Relaxed structures: HgZnOS

In HgZnOS, every S atom was replaced by Se or Te. Each began in the structure of HgZnOS, and the atoms and the lattice relaxed within its symmetry.

HgZnOSe (P3m1), held on the lattice of HgZnOS, relaxed in PBEsol (VASP):
{"group": "P3m1", "cell": {"a": 3.574, "c": 6.428}, "sites": [["Hg", "1a", 0, 0, 0.5682], ["O", "1a", 0, 0, 0.9077], ["Se", "1c", "2/3", "1/3", 0.3283], ["Zn", "1c", "2/3", "1/3", 0.9564]]}
